Relaxed structures: In2Al2N3P

One point defect at a time was put into In2Al2N3P: Al vacancy (site 1 of 2); P-on-In antisite (4-fold site). The perfect cell has 32 atoms. Its lattice was held, and the atoms relaxed.

In2Al2N3P (P3m1), relaxed in r2SCAN+SOC:
{"group": "P3m1", "cell": {"a": 3.424, "c": 11.675}, "sites": [["Al", "1a", 0, 0, 0.7217], ["Al", "1c", "2/3", "1/3", 0.5184], ["In", "1a", 0, 0, 0.2916], ["In", "1c", "2/3", "1/3", 0.9523], ["N", "1a", 0, 0, 0.5613], ["N", "1c", "2/3", "1/3", 0.3579], ["N", "1c", "2/3", "1/3", 0.7644], ["P", "1a", 0, 0, 0.0723]]}

A neutral Al vacancy (site 1 of 2) in In2Al2N3P (P3m1), 32-atom cell, relaxed in r2SCAN:
{"group": "P3m1", "cell": {"a": 6.85, "c": 11.68}, "sites": [["Al", "1b", "1/3", "2/3", 0.479], ["Al", "3d", 0.3281, 0.164, 0.4736], ["Al", "3d", 0.5041, 0.0082, 0.2787], ["In", "1a", 0, 0, 0.6678], ["In", "1b", "1/3", "2/3", 0.0496], ["In", "3d", 0.0001, 0.5001, 0.7044], ["In", "3d", 0.3203, 0.1601, 0.0652], ["N", "1a", 0, 0, 0.4651], ["N", "1b", "1/3", "2/3", 0.2317], ["N", "1b", "1/3", "2/3", 0.6429], ["N", "3d", 0.0045, 0.5023, 0.4391], ["N", "3d", 0.3463, 0.1731, 0.6404], ["N", "3d", 0.3742, 0.1871, 0.2367], ["P", "1a", 0, 0, 0.9243], ["P", "3d", 0.5073, 0.0146, 0.9289]]}

A neutral Al vacancy (site 1 of 2) in In2Al2N3P (P3m1), 32-atom cell, relaxed in PBEsol:
{"group": "P3m1", "cell": {"a": 6.786, "c": 11.791}, "sites": [["Al", "1b", "1/3", "2/3", 0.4799], ["Al", "3d", 0.3296, 0.1648, 0.4733], ["Al", "3d", 0.5028, 0.0055, 0.2778], ["In", "1a", 0, 0, 0.6646], ["In", "1b", "1/3", "2/3", 0.0478], ["In", "3d", 0.0002, 0.5001, 0.7072], ["In", "3d", 0.317, 0.1585, 0.0675], ["N", "1a", 0, 0, 0.4656], ["N", "1b", "1/3", "2/3", 0.2294], ["N", "1b", "1/3", "2/3", 0.6433], ["N", "3d", 0.0046, 0.5023, 0.438], ["N", "3d", 0.3487, 0.1744, 0.6398], ["N", "3d", 0.3699, 0.1849, 0.237], ["P", "1a", 0, 0, 0.9229], ["P", "3d", 0.511, 0.0219, 0.9287]]}

A neutral Al vacancy (site 1 of 2) in In2Al2N3P (P3m1), 32-atom cell, relaxed in r2SCAN+SOC:
{"group": "P3m1", "cell": {"a": 6.849, "c": 11.675}, "sites": [["Al", "1b", "1/3", "2/3", 0.4791], ["Al", "3d", 0.3281, 0.1641, 0.4736], ["Al", "3d", 0.5041, 0.0082, 0.2786], ["In", "1a", 0, 0, 0.6678], ["In", "1b", "1/3", "2/3", 0.0497], ["In", "3d", 0.0002, 0.5001, 0.7045], ["In", "3d", 0.3204, 0.1602, 0.065], ["N", "1a", 0, 0, 0.4651], ["N", "1b", "1/3", "2/3", 0.2317], ["N", "1b", "1/3", "2/3", 0.643], ["N", "3d", 0.0045, 0.5022, 0.4391], ["N", "3d", 0.3463, 0.1732, 0.6405], ["N", "3d", 0.3742, 0.1871, 0.2366], ["P", "1a", 0, 0, 0.9242], ["P", "3d", 0.507, 0.014, 0.9289]]}

A neutral P-on-In antisite (4-fold site) in In2Al2N3P (P3m1), 32-atom cell, relaxed in r2SCAN:
{"group": "P3m1", "cell": {"a": 6.85, "c": 11.68}, "sites": [["Al", "1a", 0, 0, 0.4629], ["Al", "1c", "2/3", "1/3", 0.279], ["Al", "3d", 0.0021, 0.501, 0.4842], ["Al", "3d", 0.1644, 0.3289, 0.2849], ["In", "1c", "2/3", "1/3", 0.7186], ["In", "3d", 0.0092, 0.5046, 0.0513], ["In", "3d", 0.1649, 0.3299, 0.6981], ["N", "1a", 0, 0, 0.2793], ["N", "1a", 0, 0, 0.631], ["N", "1c", "2/3", "1/3", 0.4387], ["N", "3d", 0.0009, 0.5005, 0.2365], ["N", "3d", 0.1744, 0.3489, 0.4449], ["N", "3d", 0.5039, 0.0077, 0.6449], ["P", "1a", 0, 0, 0.9947], ["P", "1c", "2/3", "1/3", 0.9417], ["P", "3d", 0.1628, 0.3256, 0.9198]]}

A neutral P-on-In antisite (4-fold site) in In2Al2N3P (P3m1), 32-atom cell, relaxed in PBEsol:
{"group": "P3m1", "cell": {"a": 6.786, "c": 11.791}, "sites": [["Al", "1a", 0, 0, 0.2795], ["Al", "1b", "1/3", "2/3", 0.4628], ["Al", "3d", 0.004, 0.502, 0.2848], ["Al", "3d", 0.3343, 0.1671, 0.4842], ["In", "1a", 0, 0, 0.7202], ["In", "3d", 0.0042, 0.5021, 0.6984], ["In", "3d", 0.3465, 0.1732, 0.0541], ["N", "1a", 0, 0, 0.4387], ["N", "1b", "1/3", "2/3", 0.2773], ["N", "1b", "1/3", "2/3", 0.6295], ["N", "3d", 0.3247, 0.1624, 0.6444], ["N", "3d", 0.3338, 0.1669, 0.2373], ["N", "3d", 0.5071, 0.0142, 0.4443], ["P", "1a", 0, 0, 0.9429], ["P", "1b", "1/3", "2/3", 0.9941], ["P", "3d", 0.005, 0.5025, 0.9174]]}

A neutral P-on-In antisite (4-fold site) in In2Al2N3P (P3m1), 32-atom cell, relaxed in r2SCAN+SOC:
{"group": "P3m1", "cell": {"a": 6.849, "c": 11.675}, "sites": [["Al", "1a", 0, 0, 0.463], ["Al", "1c", "2/3", "1/3", 0.2789], ["Al", "3d", 0.0021, 0.501, 0.4842], ["Al", "3d", 0.1644, 0.3289, 0.2849], ["In", "1c", "2/3", "1/3", 0.7186], ["In", "3d", 0.009, 0.5045, 0.0512], ["In", "3d", 0.165, 0.3299, 0.6982], ["N", "1a", 0, 0, 0.2792], ["N", "1a", 0, 0, 0.6312], ["N", "1c", "2/3", "1/3", 0.4387], ["N", "3d", 0.0009, 0.5005, 0.2364], ["N", "3d", 0.1744, 0.3488, 0.4448], ["N", "3d", 0.5039, 0.0077, 0.645], ["P", "1a", 0, 0, 0.9949], ["P", "1c", "2/3", "1/3", 0.9416], ["P", "3d", 0.1628, 0.3255, 0.9199]]}
